Relaxed structures: Mo5Ge3

In Mo5Ge3, every Mo atom was replaced by V, Nb, Ta or W. Each began in the structure of Mo5Ge3, and the atoms and the lattice relaxed within its symmetry.

V5Ge3 (I4/mcm), relaxed in PBE (GPAW):
{"group": "I4/mcm", "cell": {"a": 9.587, "c": 4.856}, "sites": [["Ge", "4a", 0, 0, 0.25], ["Ge", "8h", 0.1659, 0.3341, 0], ["V", "4b", 0, 0.5, 0.25], ["V", "16k", 0.0755, 0.2289, 0.5]]}

Nb5Ge3 (I4/mcm), relaxed in PBE (GPAW):
{"group": "I4/mcm", "cell": {"a": 10.204, "c": 5.159}, "sites": [["Ge", "4a", 0, 0, 0.25], ["Ge", "8h", 0.1655, 0.3345, 0], ["Nb", "4b", 0, 0.5, 0.25], ["Nb", "16k", 0.0759, 0.2227, 0.5]]}

Ta5Ge3 (I4/mcm), relaxed in PBE (GPAW):
{"group": "I4/mcm", "cell": {"a": 10.165, "c": 5.2}, "sites": [["Ge", "4a", 0, 0, 0.25], ["Ge", "8h", 0.1669, 0.3331, 0], ["Ta", "4b", 0, 0.5, 0.25], ["Ta", "16k", 0.0746, 0.2238, 0.5]]}

W5Ge3 (I4/mcm), relaxed in PBE (GPAW):
{"group": "I4/mcm", "cell": {"a": 9.876, "c": 5.064}, "sites": [["Ge", "4a", 0, 0, 0.25], ["Ge", "8h", 0.1702, 0.3298, 0], ["W", "4b", 0, 0.5, 0.25], ["W", "16k", 0.0739, 0.231, 0.5]]}

V5Ge3 (I4/mcm), held on the lattice of Mo5Ge3, relaxed in PBE (GPAW):
{"group": "I4/mcm", "cell": {"a": 9.884, "c": 4.995}, "sites": [["Ge", "4a", 0, 0, 0.25], ["Ge", "8h", 0.1651, 0.3349, 0], ["V", "4b", 0, 0.5, 0.25], ["V", "16k", 0.0754, 0.2296, 0.5]]}
